Crystal record: Os9Fe3B5 (Amm2)

The starting structure is that of Pt9Cu3B5 (P-62m), with Cu replaced by Fe, and Pt replaced by Os.

VASP relaxed the atoms and the lattice in PBE, with PBE PAW potentials (B, Fe_pv, Os), a 520 eV cutoff, Gaussian smearing of 0.1 eV and 4×4×9 k-points along the computed cell's own vectors. The spins are collinear and spin–orbit coupling is left out, so no moment has an orbital part. An atom's moment is the part within a sphere round it, so the atoms' moments needn't add up to the cell's. In a test, such moments on V to Ni lay typically 0.2 to 0.4 μB from measured ordered moments. In a test, a search of spin orders like the one below ended with antiparallel spins for three in four known antiferromagnets, and with parallel ones for seven in eight ferromagnets.

Computing times, on virtual CPUs of a shared Intel Xeon server
Method | k-points | Work | Runs | Total CPU time
PBE (VASP) | 4×4×9 | 1 cell of 17 atoms, relaxed | 6 | 81 min
A total includes any relaxation, mostly from another method's geometry, and further runs for band edges, spin states, other properties or references, whose cells and meshes can differ.

The relaxed crystal lies within 0.1 Å of the higher symmetry P-62m. In a test of crystals so near a higher symmetry, about one in twenty had stopped over 1 meV per atom short of its minimum. The PBE formation energy is against the pure elements, each relaxed by the same method, and has no fitted corrections. In a test on known compounds, such values lay typically 0.05 eV per atom from measured enthalpies, and over 0.18 in one case of ten. It doesn't show whether the crystal is stable against other compounds.

Property | Method and value
Net spin moment of the 17-atom cell | PBE gives 1.62 μB
Formation energy | PBE gives 0.018 eV/atom
Volume | PBE gives 11.69 Å³ per atom

In PBE the state given has antiparallel spins that don't cancel, and no gap or one of under 0.1 eV. Its spins started with sizes of 3 μB on Fe. The crystal was first relaxed from a start with parallel spins, and one other pattern of signs was then tried at that geometry. That lay 29 meV per atom of Fe below the first state, so it was relaxed in its turn and is the one given. The first had parallel spins, with a net moment of 6.90 μB for this cell. An order that wasn't tried may lie lower. The relaxation kept the symmetry of the atoms and their starting spins. Any distortions of under 0.02 Å were then averaged out. The crystal started in the space group P-62m and ended in Amm2. That change may belong to this one state at 0 K, and need not be seen in a sample.

The crystal is orthorhombic (Amm2). Its 17-atom cell in fractional coordinates:
a, b, c = 8.993, 8.993, 2.84 Å; α, β, γ = 90°, 90°, 120.06°
B 0.813 0.9996 0.5
B 0.9996 0.813 0.5
B 0.1874 0.1874 0.5
B 0.6669 0.3329 0
B 0.3329 0.6669 0
Fe 0.4606 0.9993 0
Fe 0.9993 0.4606 0
Fe 0.539 0.539 0
Os 0.809 0.5426 0.5
Os 0.4571 0.2642 0.5
Os 0.7349 0.1914 0.5
Os 0.2642 0.4571 0.5
Os 0.1914 0.7349 0.5
Os 0.5426 0.809 0.5
Os 0.1835 0.0003 0
Os 0.0003 0.1835 0
Os 0.8182 0.8182 0

Spin moments in μB, in the same order of atoms:
PBE: 0.00 0.00 −0.01 0.00 0.00 2.14 2.14 −2.48 −0.01 0.00 −0.02 0.00 −0.02 −0.01 −0.01 −0.01 −0.10